Relaxed structures: BaWO4

Superlattices of BaWO4 and BaMoO4 were built with (001) interfaces. Each has n planes of W and then n of Mo, and n was varied. Each stands free: its atoms and lattice relaxed, so the two kinds of layer share one in-plane lattice. The two pure crystals are given unstrained, in the same structure.

Ba2MoWO8 (I-4), 1 + 1 superlattice, relaxed in r2SCAN (VASP):
{"group": "I-4", "cell": {"a": 5.637, "c": 12.694}, "sites": [["Ba", "2a", 0, 0, 0], ["Ba", "2d", 0, 0.5, 0.75], ["Mo", "2b", 0, 0, 0.5], ["O", "8g", 0.1244, 0.7703, 0.5782], ["O", "8g", 0.1248, 0.2672, 0.1712], ["W", "2c", 0, 0.5, 0.25]]}

Ba2MoWO8 (I-4), 1 + 1 superlattice, relaxed in PBEsol (Quantum ESPRESSO):
{"group": "I-4", "cell": {"a": 5.603, "c": 12.627}, "sites": [["Ba", "2a", 0, 0, 0], ["Ba", "2d", 0, 0.5, 0.75], ["Mo", "2b", 0, 0, 0.5], ["O", "8g", 0.1262, 0.7698, 0.5786], ["O", "8g", 0.1265, 0.2664, 0.1708], ["W", "2c", 0, 0.5, 0.25]]}

Ba2MoWO8 (P2/c), 2 + 2 superlattice, relaxed in PBEsol (Quantum ESPRESSO):
{"group": "P2/c", "cell": {"a": 5.603, "b": 12.627, "c": 5.603, "beta": 90.0}, "sites": [["Ba", "2e", 0, 0.1253, 0.25], ["Ba", "2f", 0.5, 0.3753, 0.25], ["Mo", "2e", 0, 0.3748, 0.75], ["O", "4g", 0.1259, 0.2965, 0.9808], ["O", "4g", 0.231, 0.4533, 0.625], ["O", "4g", 0.2672, 0.0455, 0.8777], ["O", "4g", 0.3732, 0.2043, 0.517], ["W", "2f", 0.5, 0.1248, 0.75]]}

BaMoO4 (I41/a), relaxed in r2SCAN (VASP):
{"group": "I4_1/a", "origin": 2, "cell": {"a": 5.619, "c": 12.728}, "sites": [["Ba", "4a", 0, 0.25, 0.125], ["Mo", "4b", 0, 0.25, 0.625], ["O", "16f", 0.1221, 0.4821, 0.7029]]}
